Relaxed structures: SrInN

In SrInN, a fraction x of the Sr atoms was replaced by Ba. Every composition used one cell of 12 atoms with 4 of these sites, and the atoms and the lattice relaxed.

SrInN (P4/nmm), relaxed in r2SCAN (our DFT code):
{"group": "P4/nmm", "origin": 2, "cell": {"a": 3.878, "c": 8.309}, "sites": [["In", "2c", 0.25, 0.25, 0.4129], ["N", "2c", 0.25, 0.25, 0.1639], ["Sr", "2c", 0.25, 0.25, 0.857]]}

SrInN (P4/nmm), relaxed in PBEsol (our DFT code):
{"group": "P4/nmm", "origin": 2, "cell": {"a": 3.84, "c": 8.243}, "sites": [["In", "2c", 0.25, 0.25, 0.4131], ["N", "2c", 0.25, 0.25, 0.1624], ["Sr", "2c", 0.25, 0.25, 0.8566]]}

SrInN (P4/nmm), relaxed in SG4 (VASP):
{"group": "P4/nmm", "origin": 2, "cell": {"a": 3.841, "c": 8.261}, "sites": [["In", "2c", 0.25, 0.25, 0.5873], ["N", "2c", 0.25, 0.25, 0.8376], ["Sr", "2c", 0.25, 0.25, 0.1441]]}

SrInN (P4/nmm), relaxed in r2SCAN+SOC (our DFT code):
{"group": "P4/nmm", "origin": 2, "cell": {"a": 3.878, "c": 8.305}, "sites": [["In", "2c", 0.25, 0.25, 0.4131], ["N", "2c", 0.25, 0.25, 0.164], ["Sr", "2c", 0.25, 0.25, 0.8569]]}

SrInN (P4/nmm), relaxed in rev-vdW-DF2 (CP2K):
{"group": "P4/nmm", "origin": 2, "cell": {"a": 3.904, "c": 8.358}, "sites": [["In", "2c", 0.25, 0.25, 0.5865], ["N", "2c", 0.25, 0.25, 0.8383], ["Sr", "2c", 0.25, 0.25, 0.144]]}

BaSr3In4N4 (I4mm), relaxed in PBEsol (our DFT code):
{"group": "I4mm", "cell": {"a": 5.514, "c": 16.575}, "sites": [["Ba", "2a", 0, 0, 0.8209], ["In", "2a", 0, 0, 0.0452], ["In", "2a", 0, 0, 0.5398], ["In", "4b", 0, 0.5, 0.4579], ["N", "2a", 0, 0, 0.1708], ["N", "2a", 0, 0, 0.6641], ["N", "4b", 0, 0.5, 0.3331], ["Sr", "2a", 0, 0, 0.323], ["Sr", "4b", 0, 0.5, 0.1771]]}

BaSr3In4N4 (I4mm), relaxed in SG4 (VASP):
{"group": "I4mm", "cell": {"a": 5.511, "c": 16.611}, "sites": [["Ba", "2a", 0, 0, 0.821], ["In", "2a", 0, 0, 0.0453], ["In", "2a", 0, 0, 0.5402], ["In", "4b", 0, 0.5, 0.4576], ["N", "2a", 0, 0, 0.1707], ["N", "2a", 0, 0, 0.6643], ["N", "4b", 0, 0.5, 0.3331], ["Sr", "2a", 0, 0, 0.3234], ["Sr", "4b", 0, 0.5, 0.1768]]}

BaSr3In4N4 (I4mm), relaxed in r2SCAN+SOC (our DFT code):
{"group": "I4mm", "cell": {"a": 5.576, "c": 16.708}, "sites": [["Ba", "2a", 0, 0, 0.8208], ["In", "2a", 0, 0, 0.0455], ["In", "2a", 0, 0, 0.5398], ["In", "4b", 0, 0.5, 0.4577], ["N", "2a", 0, 0, 0.1701], ["N", "2a", 0, 0, 0.6631], ["N", "4b", 0, 0.5, 0.3339], ["Sr", "2a", 0, 0, 0.3229], ["Sr", "4b", 0, 0.5, 0.1773]]}

BaSr3In4N4 (I4mm), relaxed in HSE06 (our DFT code):
{"group": "I4mm", "cell": {"a": 5.561, "c": 16.781}, "sites": [["Ba", "2a", 0, 0, 0.8202], ["In", "2a", 0, 0, 0.0466], ["In", "2a", 0, 0, 0.5414], ["In", "4b", 0, 0.5, 0.4562], ["N", "2a", 0, 0, 0.1699], ["N", "2a", 0, 0, 0.6636], ["N", "4b", 0, 0.5, 0.3336], ["Sr", "2a", 0, 0, 0.322], ["Sr", "4b", 0, 0.5, 0.1783]]}

BaSrIn2N2 (Imma), relaxed in PBEsol (our DFT code):
{"group": "Imma", "cell": {"a": 5.534, "b": 5.643, "c": 16.667}, "sites": [["Ba", "4e", 0, 0.25, 0.1783], ["In", "4e", 0, 0.25, 0.462], ["In", "4e", 0, 0.25, 0.9553], ["N", "4e", 0, 0.25, 0.3384], ["N", "4e", 0, 0.25, 0.8303], ["Sr", "4e", 0, 0.25, 0.6761]]}

BaSrIn2N2 (Imma), relaxed in SG4 (VASP):
{"group": "Imma", "cell": {"a": 5.531, "b": 5.631, "c": 16.697}, "sites": [["Ba", "4e", 0, 0.25, 0.3218], ["In", "4e", 0, 0.25, 0.0385], ["In", "4e", 0, 0.25, 0.5448], ["N", "4e", 0, 0.25, 0.1619], ["N", "4e", 0, 0.25, 0.6696], ["Sr", "4e", 0, 0.25, 0.8243]]}

BaSrIn2N2 (Imma), relaxed in r2SCAN+SOC (our DFT code):
{"group": "Imma", "cell": {"a": 5.616, "b": 5.7, "c": 16.806}, "sites": [["Ba", "4e", 0, 0.25, 0.6782], ["In", "4e", 0, 0.25, 0.455], ["In", "4e", 0, 0.25, 0.9616], ["N", "4e", 0, 0.25, 0.331], ["N", "4e", 0, 0.25, 0.8391], ["Sr", "4e", 0, 0.25, 0.1763]]}

BaSrIn2N2 (Imma), relaxed in HSE06 (our DFT code):
{"group": "Imma", "cell": {"a": 5.613, "b": 5.679, "c": 16.869}, "sites": [["Ba", "4e", 0, 0.25, 0.6788], ["In", "4e", 0, 0.25, 0.4538], ["In", "4e", 0, 0.25, 0.9595], ["N", "4e", 0, 0.25, 0.3312], ["N", "4e", 0, 0.25, 0.8382], ["Sr", "4e", 0, 0.25, 0.1773]]}

BaSrIn2N2 (Imma), relaxed in rev-vdW-DF2 (CP2K):
{"group": "Imma", "cell": {"a": 5.679, "b": 5.749, "c": 16.897}, "sites": [["Ba", "4e", 0, 0.25, 0.8235], ["In", "4e", 0, 0.25, 0.0447], ["In", "4e", 0, 0.25, 0.5379], ["N", "4e", 0, 0.25, 0.1703], ["N", "4e", 0, 0.25, 0.6621], ["Sr", "4e", 0, 0.25, 0.3239]]}

Ba3SrIn4N4 (I4mm), relaxed in PBEsol (our DFT code):
{"group": "I4mm", "cell": {"a": 5.66, "c": 16.787}, "sites": [["Ba", "2a", 0, 0, 0.677], ["Ba", "4b", 0, 0.5, 0.3231], ["In", "2a", 0, 0, 0.4565], ["In", "2a", 0, 0, 0.9624], ["In", "4b", 0, 0.5, 0.041], ["N", "2a", 0, 0, 0.3323], ["N", "2a", 0, 0, 0.8398], ["N", "4b", 0, 0.5, 0.1645], ["Sr", "2a", 0, 0, 0.1747]]}

Ba3SrIn4N4 (I4mm), relaxed in SG4 (VASP):
{"group": "I4mm", "cell": {"a": 5.648, "c": 16.813}, "sites": [["Ba", "2a", 0, 0, 0.677], ["Ba", "4b", 0, 0.5, 0.3232], ["In", "2a", 0, 0, 0.4565], ["In", "2a", 0, 0, 0.9619], ["In", "4b", 0, 0.5, 0.0413], ["N", "2a", 0, 0, 0.3325], ["N", "2a", 0, 0, 0.8395], ["N", "4b", 0, 0.5, 0.1646], ["Sr", "2a", 0, 0, 0.1743]]}

Ba3SrIn4N4 (I4mm), relaxed in r2SCAN+SOC (our DFT code):
{"group": "I4mm", "cell": {"a": 5.733, "c": 16.94}, "sites": [["Ba", "2a", 0, 0, 0.677], ["Ba", "4b", 0, 0.5, 0.3231], ["In", "2a", 0, 0, 0.456], ["In", "2a", 0, 0, 0.9621], ["In", "4b", 0, 0.5, 0.0414], ["N", "2a", 0, 0, 0.3329], ["N", "2a", 0, 0, 0.8406], ["N", "4b", 0, 0.5, 0.1637], ["Sr", "2a", 0, 0, 0.175]]}

Ba3SrIn4N4 (I4mm), relaxed in HSE06 (our DFT code):
{"group": "I4mm", "cell": {"a": 5.722, "c": 16.989}, "sites": [["Ba", "2a", 0, 0, 0.6777], ["Ba", "4b", 0, 0.5, 0.3224], ["In", "2a", 0, 0, 0.4547], ["In", "2a", 0, 0, 0.9601], ["In", "4b", 0, 0.5, 0.0429], ["N", "2a", 0, 0, 0.3329], ["N", "2a", 0, 0, 0.8397], ["N", "4b", 0, 0.5, 0.1641], ["Sr", "2a", 0, 0, 0.1761]]}

BaInN (P4/nmm), relaxed in SG4 (VASP):
{"group": "P4/nmm", "origin": 2, "cell": {"a": 4.037, "c": 8.464}, "sites": [["Ba", "2c", 0.25, 0.25, 0.1486], ["In", "2c", 0.25, 0.25, 0.5811], ["N", "2c", 0.25, 0.25, 0.8259]]}

BaInN (P4/nmm), relaxed in r2SCAN+SOC (our DFT code):
{"group": "P4/nmm", "origin": 2, "cell": {"a": 4.103, "c": 8.537}, "sites": [["Ba", "2c", 0.25, 0.25, 0.8516], ["In", "2c", 0.25, 0.25, 0.4184], ["N", "2c", 0.25, 0.25, 0.1758]]}

BaInN (P4/nmm), relaxed in rev-vdW-DF2 (CP2K):
{"group": "P4/nmm", "origin": 2, "cell": {"a": 4.151, "c": 8.582}, "sites": [["Ba", "2c", 0.25, 0.25, 0.8491], ["In", "2c", 0.25, 0.25, 0.4187], ["N", "2c", 0.25, 0.25, 0.1728]]}
